Relaxed structures: Co3Pt

One point defect at a time was put into Co3Pt: Co vacancy; Pt vacancy. The perfect cell has 24 atoms. Its lattice was held, and the atoms relaxed.

A neutral Co vacancy in Co3Pt (P63/mmc), 24-atom cell, spin-polarized, relaxed in r2SCAN:
23
Lattice="5.1927 0 4.1094 -2.5963 4.497 4.1094 -2.5963 -4.497 4.1094" pbc="T T T"
Co -1.21 -0.693 3.074
Co 1.225 -0.704 3.077
Co 0 1.415 3.057
Co -1.414 -3.844 5.136
Pt -2.532 -1.498 5.124
Pt 2.532 -1.498 5.15
Co 1.232 0.709 5.104
Co 3.933 0.717 5.102
Pt 0 2.986 5.137
Co -2.634 3.074 5.145
Co -1.232 0.709 5.17
Pt 0.001 -2.951 7.092
Co 2.596 -3.075 7.191
Co -3.967 -0.713 7.183
Co -1.225 -0.704 7.196
Co 1.21 -0.693 7.2
Co 0 1.415 7.217
Pt 2.596 1.495 7.191
Co 1.371 3.784 7.2
Pt -2.597 1.546 7.291
Co 0.038 -1.423 9.238
Co -1.183 0.653 9.247
Co 1.26 0.717 9.281

A neutral Co vacancy in Co3Pt (P63/mmc), 24-atom cell, spin-polarized, relaxed in PBEsol:
23
Lattice="5.144 0 4.0847 -2.572 4.4548 4.0847 -2.572 -4.4548 4.0847" pbc="T T T"
Co -1.205 -0.695 3.065
Co 1.21 -0.705 3.069
Co 0.006 1.408 3.052
Co -1.364 -3.774 5.108
Pt -2.532 -1.488 5.101
Pt 2.532 -1.488 5.111
Co -1.227 0.702 5.122
Co 1.227 0.702 5.09
Co 3.902 0.705 5.09
Co -2.591 3.035 5.107
Pt 0 2.965 5.106
Co 2.572 -3.04 7.148
Pt 0.003 -2.936 7.1
Co -3.917 -0.707 7.145
Co -1.21 -0.705 7.143
Co 1.205 -0.695 7.147
Pt 2.572 1.487 7.148
Co -0.006 1.408 7.16
Pt -2.575 1.519 7.196
Co 1.345 3.748 7.152
Co 0.019 -1.42 9.189
Co -1.208 0.68 9.188
Co 1.242 0.705 9.206

A neutral Co vacancy in Co3Pt (P63/mmc), 24-atom cell, spin-polarized, relaxed in r2SCAN+rVV10:
23
Lattice="5.1733 0 4.0962 -2.5866 4.4802 4.0962 -2.5866 -4.4802 4.0962" pbc="T T T"
Co 0 1.412 3.048
Co -1.206 -0.691 3.064
Co 1.222 -0.702 3.069
Co -1.409 -3.83 5.119
Pt -2.519 -1.494 5.107
Pt 2.519 -1.494 5.134
Co 1.228 0.707 5.086
Co 3.914 0.716 5.084
Pt 0 2.976 5.12
Co -2.625 3.057 5.129
Co -1.228 0.707 5.155
Pt 0.001 -2.938 7.064
Co 2.587 -3.063 7.168
Co -3.949 -0.711 7.159
Co -1.222 -0.702 7.172
Co 1.206 -0.691 7.177
Co 0 1.412 7.192
Pt 2.587 1.489 7.168
Co 1.363 3.769 7.178
Pt -2.587 1.543 7.273
Co 0.038 -1.423 9.207
Co -1.177 0.65 9.218
Co 1.259 0.716 9.253

A neutral Pt vacancy in Co3Pt (P63/mmc), 24-atom cell, spin-polarized, relaxed in r2SCAN:
{"group": "R32", "cell": {"a": 8.994, "c": 12.328}, "sites": [["Co", "9d", 0, 0.8237, 0], ["Co", "9e", 0, 0.5128, 0.5], ["Co", "18f", 0.0001, 0.8273, 0.3371], ["Co", "18f", 0.0051, 0.5116, 0.1664], ["Pt", "6c", 0, 0, 0.1674], ["Pt", "9d", 0, 0.334, 0]]}

A neutral Pt vacancy in Co3Pt (P63/mmc), 24-atom cell, spin-polarized, relaxed in PBEsol:
{"group": "R32", "cell": {"a": 8.91, "c": 12.254}, "sites": [["Co", "9d", 0, 0.8233, 0], ["Co", "9e", 0, 0.5109, 0.5], ["Co", "18f", 0.0002, 0.8302, 0.3361], ["Co", "18f", 0.006, 0.5108, 0.1663], ["Pt", "6c", 0, 0, 0.1664], ["Pt", "9d", 0, 0.3342, 0]]}

A neutral Pt vacancy in Co3Pt (P63/mmc), 24-atom cell, spin-polarized, relaxed in r2SCAN+rVV10:
{"group": "R32", "cell": {"a": 8.96, "c": 12.289}, "sites": [["Co", "9d", 0, 0.8236, 0], ["Co", "9e", 0, 0.5127, 0.5], ["Co", "18f", 0.0001, 0.8282, 0.3373], ["Co", "18f", 0.0056, 0.5115, 0.1664], ["Pt", "6c", 0, 0, 0.1672], ["Pt", "9d", 0, 0.3338, 0]]}
